Relaxed structures: NbMo2ReS8

In NbMo2ReS8, every Re atom was replaced by V, Hf or W. Each began in the structure of NbMo2ReS8, and the atoms and the lattice relaxed within its symmetry.

NbMo2ReS8 (P-6m2), spin-polarized, unstable to distortion according to a learned potential, relaxed in vdW-DF-cx (SIESTA):
{"group": "P-6m2", "cell": {"a": 3.213, "c": 23.921}, "sites": [["Mo", "2h", "1/3", "2/3", 0.2527], ["Nb", "1a", 0, 0, 0], ["Re", "1b", 0, 0, 0.5], ["S", "2g", 0, 0, 0.1873], ["S", "2g", 0, 0, 0.3177], ["S", "2h", "1/3", "2/3", 0.0672], ["S", "2h", "1/3", "2/3", 0.4365]]}

NbMo2VS8 (P-6m2), spin-polarized, relaxed in vdW-DF-cx (SIESTA):
{"group": "P-6m2", "cell": {"a": 3.199, "c": 24.007}, "sites": [["Mo", "2h", "1/3", "2/3", 0.2527], ["Nb", "1a", 0, 0, 0], ["S", "2g", 0, 0, 0.1876], ["S", "2g", 0, 0, 0.3177], ["S", "2h", "1/3", "2/3", 0.0673], ["S", "2h", "1/3", "2/3", 0.4382], ["V", "1b", 0, 0, 0.5]]}

NbMo2HfS8 (P-6m2), relaxed in vdW-DF-cx (SIESTA):
{"group": "P-6m2", "cell": {"a": 3.284, "c": 24.217}, "sites": [["Hf", "1b", 0, 0, 0.5], ["Mo", "2h", "1/3", "2/3", 0.2481], ["Nb", "1a", 0, 0, 0], ["S", "2g", 0, 0, 0.1847], ["S", "2g", 0, 0, 0.3115], ["S", "2h", "1/3", "2/3", 0.0654], ["S", "2h", "1/3", "2/3", 0.4326]]}

NbMo2WS8 (P-6m2), relaxed in vdW-DF-cx (SIESTA):
{"group": "P-6m2", "cell": {"a": 3.198, "c": 24.265}, "sites": [["Mo", "2h", "1/3", "2/3", 0.2506], ["Nb", "1a", 0, 0, 0], ["S", "2g", 0, 0, 0.1861], ["S", "2g", 0, 0, 0.3149], ["S", "2h", "1/3", "2/3", 0.0666], ["S", "2h", "1/3", "2/3", 0.4352], ["W", "1b", 0, 0, 0.5]]}
